Computed properties of NbWMoSe6 (P3m1)

NbWMoSe6 was built from NbWMoS6 (P3m1; itself made from WS2 by substitution) by replacing S by Se.

How was it computed?
Structure relaxed by r2SCAN+rVV10 in a DFT program. Also run on that structure: the hybrid HSEsol+SOC. Relaxed separately: rVV10.

Computing times, on virtual CPUs of a shared AMD EPYC server
Method | k-points | One run
r2SCAN+rVV10 | 12×12×2 | 2 min on 1 CPU
rVV10 | 12×12×2 | 79 s on 1 CPU
r2SCAN+SOC | 12×12×2 | 3.2 min on 6 CPUs
HSE06 | 11×11×2 | 2.3 min on 8 CPUs
HSEsol+SOC | 11×11×2 | 8.3 min on 16 CPUs
PBEsol+DMFT (w2dynamics) | 12×12×2 | not given
One run is the wall time to compute the 9-atom cell from scratch, at fixed geometry with those k-points, plus any analysis of its bands, orbitals and charges, which differs between methods. DMFT's k-points and times are for primitive cells, which can have fewer atoms, and one run covers its bands and all the iterations of its loop.

HSEsol+SOC tends to make a metal's bands too wide and its moments too large, so a GGA is often nearer to measurement. HSEsol is HSE06's screened hybrid on PBEsol in place of PBE. The density of states is a broadened average over interpolated bands, and can be 20% or more from the value at the Fermi level itself.

Where are the atoms?
The crystal is trigonal (P3m1). Its primitive cell in fractional coordinates:
a, b, c = 3.359, 3.359, 19.398 Å; α, β, γ = 90°, 90°, 120°
Se 0 0 0.5783
Se 0 0 0.7534
Se 0.6667 0.3333 0.9147
Se 0.6667 0.3333 0.0841
Se 0.3333 0.6667 0.2483
Se 0.3333 0.6667 0.4171
Nb 0.3333 0.6667 0.6659
Mo 0.6667 0.3333 0.3327
W 0 0 0.9994

What does the calculation predict?
Property | Method and value
Formation energy (eV/atom) | r2SCAN+rVV10 gives −0.774, rVV10 gives −0.608
Volume per atom (Å³) | r2SCAN+rVV10 gives 21.06, rVV10 gives 21.73
Bulk modulus (GPa) | r2SCAN+rVV10 gives 50, rVV10 gives 50
Density of states at E_F (states/eV per atom) | r2SCAN+rVV10 gives 0.31, rVV10 gives 0.34, HSEsol+SOC gives 0.24
Shear modulus (GPa) | r2SCAN+rVV10 gives 33, rVV10 gives 30

It has no band gap in r2SCAN+rVV10, and the states at the Fermi level are mainly Nb d and Se p. It has none in HSE06 or HSEsol+SOC either. The tight-binding model GFN1-xTB disagrees on the volume per atom, giving 18.58 Å³. Dynamical mean-field theory (PBEsol+DMFT in w2dynamics; U = 3.2 eV and J = 0.53 eV on Mo d; U = 3 eV and J = 0.48 eV on Nb d; a static U of 3 eV on Se p) describes the paramagnet at 600 K. Such results depend on U and J, and some true Mott insulators stay metals. The paramagnet is a Fermi liquid. It has a mass enhancement of 1.1 and no large unscreened d moment.

What is known of its stability?
At 0 K, rVV10 finds no imaginary vibration at the zone centre.